Computed properties of NaBiCl4 (C2/m)

The starting structure is that of MgCl2 (R-3m), with Mg replaced by equal parts of Na and Bi in one ordered arrangement.

Method
The geometry is from PBE+D3(BJ) (Quantum ESPRESSO, 45 Ry cutoff) under symmetry constraints. Single-point runs followed with the hybrid HSEsol (VASP) and r2SCAN (VASP). Values from the machine-learned potential PET-OMAD-S+D3(BJ) follow a separate relaxation.

Computing times, on virtual CPUs of a shared server
Method | k-points | One run
PBE+D3(BJ) (Quantum ESPRESSO) | 7×7×4 | 2 min on 6 CPUs
r2SCAN (VASP) | 7×7×4 | not given
HSEsol (VASP) | 4×4×2 | not given
PET-OMAD-S+D3(BJ) | n/a | under 1 s on 1 CPU
One run is the wall time to compute the 6-atom cell from scratch, at fixed geometry with those k-points, plus any analysis of its bands, orbitals and charges, which differs between methods.

Spin-orbit coupling is left out of the properties listed below, though the crystal holds Bi.

Structure
Monoclinic, C2/m (No. 12), with a = 11.740 Å, b = 4.095 Å, c = 7.145 Å, β = 101.0°
Na 2a (0, 0, 0)
Cl 4i (0.3787, 0, 0.142), 4i (0.1311, 0, 0.387)
Bi 2d (0, 1/2, 1/2)

Na has 6 Cl at 2.79 to 2.89 Å; Bi has 6 Cl at 2.68 to 2.77 Å.

Stability
At 0 K, local-orbital LDA in the program SIESTA finds no imaginary vibration at the zone centre, though PET-OMAD-S+D3(BJ) finds it unstable, with imaginary vibration in a supercell of 48 atoms (down to 30i cm⁻¹).

Properties
Property | Method and value
Band gap (eV) | PBE+D3(BJ) gives 2.71, HSEsol gives 3.53, r2SCAN gives 3.05
Formation energy (eV/atom) | PBE+D3(BJ) gives −1.382, PET-OMAD-S+D3(BJ) gives −1.357
Volume per atom (Å³) | PBE+D3(BJ) gives 28.09, PET-OMAD-S+D3(BJ) gives 26.24
Bulk modulus (GPa) | PET-OMAD-S+D3(BJ) gives 17
Shear modulus (GPa) | PET-OMAD-S+D3(BJ) gives 9
Highest TO phonon at Γ (cm⁻¹) | PET-OMAD-S+D3(BJ) gives 248

In PBE+D3(BJ) the gap is indirect; the valence edge is mainly Cl p; the conduction edge is mainly Bi p.